Relaxed structures: Ga7NP3As3

In Ga7NP3As3, one P atom in 9 (site 2 of 3) was replaced by Si or Sb. All runs used one cell of 42 atoms, in which the atoms and the lattice relaxed.

Ga7NP3As3 (Cm), relaxed in r2SCAN:
{"group": "Cm", "cell": {"a": 6.651, "b": 3.841, "c": 22.036, "beta": 95.79}, "sites": [["As", "2a", 0.104, 0, 0.312], ["As", "2a", 0.1823, 0.5, 0.0467], ["As", "2a", 0.2504, 0, 0.7514], ["Ga", "2a", 0.0021, 0, 0.0063], ["Ga", "2a", 0.0701, 0.5, 0.7105], ["Ga", "2a", 0.141, 0, 0.4232], ["Ga", "2a", 0.2194, 0.5, 0.158], ["Ga", "2a", 0.2876, 0, 0.8628], ["Ga", "2a", 0.3557, 0.5, 0.567], ["Ga", "2a", 0.4232, 0, 0.2696], ["N", "2a", 0.3936, 0, 0.1809], ["P", "2a", 0.0345, 0.5, 0.6033], ["P", "2a", 0.3198, 0.5, 0.4594], ["P", "2a", 0.4663, 0.5, 0.8989]]}

Ga7NP3As3 (Cm), relaxed in PBEsol:
{"group": "Cm", "cell": {"a": 6.637, "b": 3.832, "c": 22.011, "beta": 95.79}, "sites": [["As", "2a", 0.104, 0, 0.3122], ["As", "2a", 0.1823, 0.5, 0.0469], ["As", "2a", 0.2504, 0, 0.7515], ["Ga", "2a", 0.0021, 0, 0.0061], ["Ga", "2a", 0.07, 0.5, 0.7103], ["Ga", "2a", 0.141, 0, 0.4233], ["Ga", "2a", 0.2195, 0.5, 0.1584], ["Ga", "2a", 0.2876, 0, 0.8628], ["Ga", "2a", 0.3557, 0.5, 0.5669], ["Ga", "2a", 0.4231, 0, 0.2695], ["N", "2a", 0.3936, 0, 0.1806], ["P", "2a", 0.0345, 0.5, 0.6032], ["P", "2a", 0.3198, 0.5, 0.4595], ["P", "2a", 0.4663, 0.5, 0.8989]]}

Ga7NP3As3 (Cm), relaxed in PBE0:
{"group": "Cm", "cell": {"a": 6.669, "b": 3.851, "c": 21.951, "beta": 95.82}, "sites": [["As", "2a", 0.1036, 0, 0.3111], ["As", "2a", 0.1822, 0.5, 0.0465], ["As", "2a", 0.2505, 0, 0.7515], ["Ga", "2a", 0.0023, 0, 0.0068], ["Ga", "2a", 0.0703, 0.5, 0.7108], ["Ga", "2a", 0.141, 0, 0.4229], ["Ga", "2a", 0.2191, 0.5, 0.1576], ["Ga", "2a", 0.2877, 0, 0.8631], ["Ga", "2a", 0.3557, 0.5, 0.5669], ["Ga", "2a", 0.4236, 0, 0.2708], ["N", "2a", 0.3937, 0, 0.1808], ["P", "2a", 0.0344, 0.5, 0.6032], ["P", "2a", 0.3197, 0.5, 0.4589], ["P", "2a", 0.4664, 0.5, 0.8992]]}

Si substituting for P (site 2 of 3) in Ga7NP3As3 (Cm), 1 in 9, relaxed in r2SCAN:
42
Lattice="-5.7584 3.3256 0.0001 5.7576 3.3241 -0.0001 -1.9189 -1.1079 -22.0266" pbc="T T T"
Ga -3.837 2.218 -21.885
Ga -0.002 2.218 -21.884
Ga -1.919 5.54 -21.884
As 0.001 0.001 -20.996
As -1.919 3.325 -20.991
As 1.92 3.325 -20.996
Ga -5.741 3.318 -18.557
Ga -1.936 3.316 -18.554
Ga 1.921 3.344 -18.557
N 0.01 4.439 -18.055
N -1.929 1.114 -18.049
N -3.839 4.422 -18.049
Ga -1.922 1.109 -16.107
Ga -3.84 4.431 -16.107
Ga 0.001 4.434 -16.116
As -3.842 2.215 -15.154
As 0 2.221 -15.161
As -1.917 5.539 -15.161
Ga -3.847 2.213 -12.706
Ga 0 2.226 -12.709
Ga -1.911 5.537 -12.709
P 0.001 0.017 -11.919
P -1.931 3.318 -11.919
P 1.934 3.317 -11.919
Ga -0.002 0.001 -9.548
Ga -1.922 3.324 -9.548
Ga 1.919 3.323 -9.548
P -1.919 1.11 -8.742
P -3.838 4.433 -8.742
Si 0.001 4.434 -8.725
Ga -1.92 1.108 -6.388
Ga 1.919 1.108 -6.388
Ga -0.002 4.432 -6.379
As -3.837 2.218 -5.443
As 0 2.214 -5.442
As 3.837 2.218 -5.442
Ga -3.831 2.222 -3.005
Ga -0.001 2.207 -3.005
Ga 3.83 2.221 -3.005
P -5.758 3.319 -2.207
P -1.915 3.328 -2.209
P 1.913 3.328 -2.208

Si substituting for P (site 2 of 3) in Ga7NP3As3 (Cm), 1 in 9, relaxed in PBEsol:
42
Lattice="-5.7442 3.3183 -0.0002 5.7426 3.3155 0.0003 -1.9151 -1.1057 -22.0065" pbc="T T T"
Ga -3.828 2.213 -21.869
Ga -0.004 2.212 -21.869
Ga -1.917 5.526 -21.869
As 0 0 -20.974
As -1.916 3.317 -20.967
As 1.914 3.316 -20.974
Ga -5.741 3.318 -18.532
Ga -1.919 3.315 -18.528
Ga 1.915 3.319 -18.531
N -1.917 1.106 -18.039
N -3.831 4.421 -18.039
N 0.001 4.424 -18.046
Ga -1.917 1.105 -16.095
Ga 1.912 1.104 -16.095
Ga -0.002 4.422 -16.105
As -3.834 2.21 -15.137
As -0.002 2.215 -15.139
As -1.913 5.525 -15.139
Ga -3.839 2.207 -12.691
Ga -0.001 2.222 -12.692
Ga -1.907 5.523 -12.692
P 0 0.017 -11.904
P -1.929 3.31 -11.903
P 1.929 3.308 -11.903
Ga -0.002 0.003 -9.538
Ga -1.921 3.314 -9.538
Ga 1.915 3.313 -9.538
P -1.915 1.107 -8.738
P -3.829 4.423 -8.738
Si -0.001 4.423 -8.722
Ga -1.915 1.106 -6.392
Ga 1.913 1.105 -6.392
Ga -0.003 4.422 -6.38
As -3.827 2.213 -5.437
As 0 2.209 -5.436
As 3.827 2.212 -5.436
Ga -3.821 2.217 -3.004
Ga -0.001 2.2 -3.003
Ga 3.818 2.215 -3.003
P -5.744 3.311 -2.207
P -1.909 3.321 -2.207
P 1.907 3.32 -2.207

Si substituting for P (site 2 of 3) in Ga7NP3As3 (Cm), 1 in 9, relaxed in HSE06 (doubtful: the cells may differ in a second way, such as a distortion that only some of them made, so their differences needn't come from the stated change):
42
Lattice="-5.8742 3.3963 0.0001 5.8701 3.3891 -0.0002 -1.9561 -1.1294 -21.8677" pbc="T T T"
Ga -3.909 2.268 -21.754
Ga -0.001 2.265 -21.679
Ga -1.958 5.654 -21.679
As -5.869 3.397 -20.842
As -1.957 3.395 -20.831
As 1.959 3.396 -20.842
Ga -3.913 0.548 -18.483
Ga -5.401 3.125 -18.483
Ga -2.427 3.124 -18.473
N -2.253 1.305 -17.894
N -3.916 4.184 -17.894
N 0.294 4.695 -17.904
Ga -2.032 1.169 -15.983
Ga -3.923 4.443 -15.983
Ga 0.061 4.561 -15.997
As -0.003 2.265 -15.156
As -1.959 5.652 -15.156
As -3.923 2.26 -14.918
Ga -0.001 2.27 -12.662
Ga -1.954 5.652 -12.662
Ga -3.928 2.257 -12.512
P -1.953 3.397 -11.852
P -0.02 0.028 -11.847
P 1.969 3.361 -11.847
Ga -0.022 0.01 -9.466
Ga -1.952 3.398 -9.47
Ga 1.953 3.368 -9.466
P -1.966 1.142 -8.686
P -3.913 4.514 -8.686
Si 0.011 4.532 -8.669
Ga -1.961 1.136 -6.322
Ga -3.916 4.522 -6.322
Ga -0.002 4.524 -6.309
As -3.913 2.266 -5.404
As 0.003 2.257 -5.412
As 3.912 2.265 -5.412
Ga 0.01 2.247 -2.969
Ga -3.916 2.265 -2.963
Ga 3.906 2.277 -2.969
P -5.873 3.391 -2.172
P -1.951 3.399 -2.224
P 1.951 3.395 -2.172

Sb substituting for P (site 2 of 3) in Ga7NP3As3 (Cm), 1 in 9, relaxed in r2SCAN:
42
Lattice="-5.7973 3.3479 -0.0005 5.7965 3.3466 0.001 -1.935 -1.1172 -22.0472" pbc="T T T"
Ga -3.864 2.232 -21.882
Ga -0.007 2.233 -21.881
Ga -1.935 5.573 -21.881
As -0.003 -0.001 -21.011
As -1.936 3.346 -21
As 1.93 3.345 -21.011
Ga -5.788 3.341 -18.568
Ga -1.947 3.339 -18.561
Ga 1.93 3.359 -18.567
N -1.942 1.118 -18.064
N -3.868 4.454 -18.064
N 0.005 4.466 -18.076
Ga -1.936 1.114 -16.118
Ga 1.929 1.113 -16.117
Ga -0.001 4.463 -16.134
As -3.873 2.227 -15.204
As -0.003 2.239 -15.208
As -1.928 5.574 -15.208
Ga -3.873 2.227 -12.769
Ga -0.002 2.239 -12.77
Ga -1.928 5.574 -12.77
P -0.002 0.022 -11.981
P -1.953 3.336 -11.981
P 1.95 3.335 -11.981
Ga -0.002 0.164 -9.631
Ga -2.077 3.264 -9.63
Ga 2.073 3.263 -9.63
P -1.934 1.115 -8.752
P 1.931 1.115 -8.751
Sb -0.002 4.462 -8.732
Ga -1.933 1.116 -6.372
Ga 1.932 1.115 -6.371
Ga -0.001 4.463 -6.167
As -3.834 2.25 -5.419
As -0.001 2.195 -5.418
As 3.833 2.249 -5.418
Ga -3.847 2.242 -2.973
Ga -0.001 2.21 -2.972
Ga 3.846 2.241 -2.971
P -5.797 3.335 -2.191
P -1.922 3.354 -2.191
P 1.92 3.354 -2.19

Sb substituting for P (site 2 of 3) in Ga7NP3As3 (Cm), 1 in 9, relaxed in PBEsol:
42
Lattice="-5.7839 3.3402 -0.0008 5.7832 3.3389 0.0016 -1.9324 -1.1157 -22.0223" pbc="T T T"
Ga -3.857 2.226 -21.86
Ga -0.009 2.227 -21.859
Ga -1.933 5.558 -21.859
As -0.005 -0.002 -20.986
As -1.933 3.337 -20.972
As 1.924 3.336 -20.985
Ga -5.786 3.337 -18.539
Ga -1.935 3.336 -18.532
Ga 1.924 3.339 -18.537
N -0.002 4.452 -18.063
N -1.934 1.111 -18.05
N 1.923 1.109 -18.049
Ga -1.931 1.11 -16.102
Ga 1.923 1.111 -16.102
Ga -0.002 4.452 -16.12
As -3.866 2.221 -15.186
As -0.004 2.233 -15.186
As -1.924 5.559 -15.186
Ga -3.865 2.221 -12.752
Ga -0.003 2.233 -12.752
Ga -1.924 5.56 -12.752
P -0.002 0.02 -11.966
P -1.949 3.328 -11.966
P 1.944 3.327 -11.966
Ga -0.002 0.166 -9.622
Ga -2.075 3.255 -9.622
Ga 2.07 3.254 -9.621
P -1.93 1.112 -8.742
P 1.925 1.112 -8.741
Sb -0.003 4.451 -8.721
Ga -1.929 1.113 -6.371
Ga 1.927 1.113 -6.371
Ga -0.001 4.452 -6.158
As -3.823 2.246 -5.411
As -0.001 2.187 -5.41
As 3.821 2.245 -5.41
Ga -3.837 2.237 -2.969
Ga -0.001 2.204 -2.967
Ga 3.835 2.237 -2.967
P -5.785 3.325 -2.19
P -1.917 3.346 -2.189
P 1.914 3.346 -2.188

Sb substituting for P (site 2 of 3) in Ga7NP3As3 (Cm), 1 in 9, relaxed in HSE06 (doubtful: the cells may differ in a second way, such as a distortion that only some of them made, so their differences needn't come from the stated change):
42
Lattice="-5.9171 3.4172 0 5.9163 3.4158 -0.0001 -1.9719 -1.1385 -21.8639" pbc="T T T"
Ga -3.935 2.284 -21.726
Ga -0.001 2.282 -21.644
Ga -1.969 5.691 -21.644
As -5.911 3.419 -20.829
As -1.97 3.418 -20.811
As 1.976 3.421 -20.829
Ga -3.944 0.571 -18.471
Ga -5.423 3.133 -18.471
Ga -2.467 3.132 -18.456
N -2.284 1.316 -17.891
N -3.948 4.197 -17.891
N 0.306 4.732 -17.909
Ga -2.05 1.176 -15.974
Ga -3.952 4.47 -15.974
Ga 0.065 4.593 -15.996
As -0.006 2.283 -15.196
As -1.971 5.687 -15.196
As -3.96 2.27 -14.946
Ga -0.003 2.282 -12.713
Ga -1.97 5.69 -12.713
Ga -3.956 2.272 -12.557
P -0.021 0.033 -11.897
P -1.977 3.414 -11.898
P 1.99 3.382 -11.897
Ga -0.015 0.177 -9.538
Ga -2.099 3.344 -9.537
Ga 2.118 3.315 -9.538
P -1.981 1.145 -8.687
P -3.944 4.545 -8.687
Sb 0.012 4.562 -8.682
Ga -1.974 1.143 -6.301
Ga -3.943 4.553 -6.301
Ga 0.003 4.557 -6.109
As 0.004 2.246 -5.383
As -3.918 2.294 -5.374
As 3.919 2.296 -5.383
Ga -3.933 2.285 -2.925
Ga 0.012 2.253 -2.93
Ga 3.929 2.301 -2.93
P -1.958 3.425 -2.203
P -5.915 3.406 -2.149
P 1.964 3.424 -2.149

Sb substituting for P (site 2 of 3) in Ga7NP3As3 (Cm), 1 in 9, relaxed in PBE0 (doubtful: the cells may differ in a second way, such as a distortion that only some of them made, so their differences needn't come from the stated change):
42
Lattice="-5.9108 3.4129 0.0001 5.9105 3.4124 -0.0003 -1.9694 -1.137 -21.8497" pbc="T T T"
Ga -3.929 2.282 -21.713
Ga 0 2.28 -21.631
Ga -1.966 5.686 -21.631
As -5.904 3.415 -20.816
As -1.966 3.415 -20.799
As 1.975 3.418 -20.817
Ga -3.939 0.567 -18.459
Ga -5.419 3.131 -18.459
Ga -2.462 3.129 -18.446
N -2.279 1.313 -17.879
N -3.943 4.195 -17.879
N 0.306 4.727 -17.897
Ga -2.047 1.174 -15.963
Ga -3.947 4.465 -15.963
Ga 0.066 4.588 -15.985
As -0.006 2.28 -15.185
As -1.969 5.68 -15.185
As -3.955 2.267 -14.936
Ga -0.002 2.28 -12.705
Ga -1.967 5.684 -12.705
Ga -3.951 2.269 -12.547
P -0.02 0.034 -11.888
P -1.974 3.411 -11.889
P 1.989 3.378 -11.888
Ga -0.014 0.177 -9.532
Ga -2.097 3.34 -9.531
Ga 2.116 3.312 -9.532
P -1.979 1.144 -8.681
P -3.94 4.54 -8.681
Sb 0.012 4.557 -8.676
Ga -1.971 1.141 -6.298
Ga -3.938 4.548 -6.298
Ga 0.003 4.552 -6.105
As 0.004 2.244 -5.379
As -3.913 2.291 -5.371
As 3.915 2.294 -5.38
Ga -3.929 2.282 -2.923
Ga 0.012 2.25 -2.929
Ga 3.925 2.298 -2.929
P -1.956 3.421 -2.202
P -5.908 3.402 -2.149
P 1.962 3.42 -2.149
